Relaxed structures: Hf2Ni4ZnGa

The outermost plane of Ni on both faces of a (10-10) film of Hf2Ni4ZnGa was replaced by Co, Pd or Pt. The film has 24 atoms in its cell. They relaxed, at the in-plane lattice that an earlier step gave it.

A (10-10) film of Hf2Ni4ZnGa, about 10 Å thick, relaxed in PBEsol:
24
Lattice="4.0344 0 0 0 7.8868 0 0 0 22.3168" pbc="T T F"
Ni 0 4.706 6.609
Ni 0 7.111 6.595
Hf 0 1.962 6.819
Ga 2.017 3.986 7.563
Zn 2.017 7.847 7.567
Ni 0 0.67 8.842
Hf 0 5.932 8.847
Ni 0 3.27 8.856
Hf 2.017 1.954 10.002
Ni 2.017 4.603 9.977
Ni 2.017 7.223 9.983
Zn 0 0 11.158
Ga 0 3.943 11.158
Ni 2.017 0.664 12.334
Ni 2.017 3.284 12.339
Hf 2.017 5.933 12.315
Hf 0 1.954 13.47
Ni 0 4.617 13.461
Ni 0 7.217 13.474
Zn 2.017 0.04 14.75
Ga 2.017 3.901 14.754
Hf 0 5.925 15.497
Ni 0 0.775 15.721
Ni 0 3.181 15.707

A (10-10) film of Hf2Ni4ZnGa, about 10 Å thick, with Co for the outermost Ni, spin-polarized, relaxed in PBEsol:
24
Lattice="4.0344 0 0 0 7.8868 0 0 0 22.1264" pbc="T T F"
Co 0 4.688 6.54
Co 0 7.097 6.536
Hf 0 1.968 6.694
Ga 2.017 4.004 7.484
Zn 2.017 7.857 7.458
Ni 0 0.662 8.74
Hf 0 5.915 8.708
Ni 0 3.248 8.764
Hf 2.017 1.949 9.902
Ni 2.017 4.605 9.904
Ni 2.017 7.209 9.89
Zn 0 0 11.063
Ga 0 3.943 11.063
Ni 2.017 0.677 12.237
Ni 2.017 3.282 12.222
Hf 2.017 5.938 12.225
Hf 0 1.972 13.418
Ni 0 4.639 13.362
Ni 0 7.224 13.387
Ga 2.017 3.883 14.643
Zn 2.017 0.03 14.668
Hf 0 5.919 15.433
Co 0 0.79 15.591
Co 0 3.199 15.587

A (10-10) film of Hf2Ni4ZnGa, about 10 Å thick, with Pd for the outermost Ni, relaxed in PBEsol:
24
Lattice="4.0344 0 0 0 7.8868 0 0 0 22.1264" pbc="T T F"
Pd 0 7.233 6.228
Pd 0 4.605 6.273
Hf 0 1.951 6.714
Ga 2.017 3.917 7.512
Zn 2.017 7.874 7.513
Hf 0 5.934 8.72
Ni 0 0.672 8.768
Ni 0 3.268 8.781
Hf 2.017 1.952 9.919
Ni 2.017 4.613 9.867
Ni 2.017 7.214 9.874
Zn 0 0 11.063
Ga 0 3.943 11.063
Hf 2.017 5.935 12.208
Ni 2.017 0.673 12.252
Ni 2.017 3.274 12.259
Ni 0 4.619 13.346
Hf 0 1.952 13.406
Ni 0 7.215 13.359
Zn 2.017 0.013 14.613
Ga 2.017 3.97 14.615
Hf 0 5.936 15.412
Pd 0 0.654 15.898
Pd 0 3.281 15.853

A (10-10) film of Hf2Ni4ZnGa, about 10 Å thick, with Pt for the outermost Ni, relaxed in PBEsol:
24
Lattice="4.0344 0 0 0 7.8868 0 0 0 22.1264" pbc="T T F"
Pt 0 4.605 6.303
Pt 0 7.201 6.26
Hf 0 1.94 6.667
Zn 2.017 0.007 7.511
Ga 2.017 3.895 7.522
Hf 0 5.931 8.705
Ni 0 0.687 8.772
Ni 0 3.239 8.791
Hf 2.017 1.948 9.919
Ni 2.017 4.612 9.863
Ni 2.017 7.21 9.87
Zn 0 0 11.063
Ga 0 3.943 11.063
Hf 2.017 5.938 12.207
Ni 2.017 0.677 12.257
Ni 2.017 3.274 12.264
Ni 0 4.648 13.336
Hf 0 1.956 13.421
Ni 0 7.2 13.354
Ga 2.017 3.992 14.604
Zn 2.017 7.88 14.615
Hf 0 5.946 15.459
Pt 0 3.281 15.824
Pt 0 0.686 15.866
